Relaxed structures: YS

In YS, a fraction x of the S atoms was replaced by Se. Every composition used one cell of 8 atoms with 4 of these sites, and the atoms and the lattice relaxed.

Y4SeS3 (Pm-3m), relaxed in LDA (VASP):
{"group": "Pm-3m", "cell": {"a": 5.481}, "sites": [["S", "3c", 0, 0.5, 0.5], ["Se", "1a", 0, 0, 0], ["Y", "1b", 0.5, 0.5, 0.5], ["Y", "3d", 0, 0, 0.5]]}

Y2SeS (P4/mmm), relaxed in PBEsol (Quantum ESPRESSO):
{"group": "P4/mmm", "cell": {"a": 3.944, "c": 5.577}, "sites": [["S", "1d", 0.5, 0.5, 0.5], ["Se", "1a", 0, 0, 0], ["Y", "1b", 0, 0, 0.5], ["Y", "1c", 0.5, 0.5, 0]]}

Y2SeS (P4/mmm), relaxed in LDA (VASP):
{"group": "P4/mmm", "cell": {"a": 3.917, "c": 5.539}, "sites": [["S", "1d", 0.5, 0.5, 0.5], ["Se", "1a", 0, 0, 0], ["Y", "1b", 0, 0, 0.5], ["Y", "1c", 0.5, 0.5, 0]]}

Y4Se3S (Pm-3m), relaxed in LDA (VASP):
{"group": "Pm-3m", "cell": {"a": 5.595}, "sites": [["S", "1b", 0.5, 0.5, 0.5], ["Se", "3d", 0, 0, 0.5], ["Y", "1a", 0, 0, 0], ["Y", "3c", 0, 0.5, 0.5]]}
